Crystal record: In2Tl2Al3As7 (R3m)

This crystal was built from In2Ga2Al3Sb7 (R3m; itself made from AlSb by substitution) by replacing Ga by Tl, then replacing Sb by As.

Method
Structure relaxed by r2SCAN in the program VASP. Relaxed separately: PBEsol (VASP) and the machine-learned potential SevenNet-0.

Computing times, on virtual CPUs of a shared Intel Xeon server
Method | k-points | One run
r2SCAN (VASP) | 7×7×7 | 4.8 min on 8 CPUs
PBEsol (VASP) | 7×7×7 | 3.5 min on 4 CPUs
SevenNet-0 | n/a | under 1 s on 1 CPU
One run is the wall time to compute the 14-atom cell from scratch, at fixed geometry with those k-points, plus any analysis of its bands, orbitals and charges, which differs between methods.

Properties
Property | r2SCAN | PBEsol | SevenNet-0
Formation energy (eV/atom) | −0.325 | −0.162 | −0.221
Volume per atom (Å³) | 26.56 | 26.42 | 27.67
Bulk modulus (GPa) | n/a | n/a | 51

It has no band gap in r2SCAN.

Stability
At 0 K, SevenNet-0 finds no imaginary vibration in a supercell of 56 atoms.

Structure
The crystal is trigonal (R3m). Its primitive cell in fractional coordinates:
a, b, c = 4.21, 4.21, 24.344 Å; α, β, γ = 90°, 94.96°, 120°
Al 0.7073 0.8536 0.5609
Al 0.2856 0.1428 0.4284
Al 0.8641 0.4321 0.2962
Tl 0.0029 0.0015 0.0044
Tl 0.5672 0.2836 0.8508
In 0.1338 0.5669 0.7007
In 0.4373 0.7186 0.1559
As 0.9292 0.9646 0.8938
As 0.4932 0.2466 0.7398
As 0.0607 0.5303 0.591
As 0.6394 0.8197 0.4591
As 0.2177 0.1089 0.3266
As 0.7967 0.3984 0.1951
As 0.3649 0.6824 0.0473

Al has 4 As at 2.45 to 2.54 Å; Tl has 4 As at 2.64 to 2.69 Å; In has 4 As at 2.61 to 2.66 Å.